Relaxed structures: ZrTiO4

Films of ZrTiO4 with (100) faces were cut to different thicknesses. Each has the bulk's composition, and bare surfaces. The in-plane lattice was held at the bulk's, and all atoms relaxed.

The (100) surface of ZrTiO4 (I-4m2), 9.7 Å film, relaxed in PBEsol:
30
Lattice="3.884 0 0 0 10.1343 0 0 0 20.7681" pbc="T T F"
O 1.942 7.147 6.008
O 1.942 3.335 6.437
O 0 5.508 6.549
Zr 0 7.689 6.466
O 0 9.676 6.588
Ti 1.942 5.07 6.712
O 0 1.951 8.341
Zr 1.942 2.517 8.344
O 0 7.978 8.39
Ti 0 10.092 8.375
O 1.942 0.371 8.45
O 1.942 4.75 8.484
O 1.942 3.058 10.384
Ti 1.942 5.017 10.384
O 0 5.344 10.384
O 1.942 6.975 10.384
Zr 0 7.561 10.384
O 0 9.623 10.384
O 1.942 0.371 12.318
O 1.942 4.75 12.284
O 0 1.951 12.427
Zr 1.942 2.517 12.424
O 0 7.978 12.378
Ti 0 10.092 12.393
Ti 1.942 5.07 14.056
O 0 5.508 14.219
O 0 9.676 14.18
O 1.942 3.335 14.331
Zr 0 7.689 14.302
O 1.942 7.147 14.76
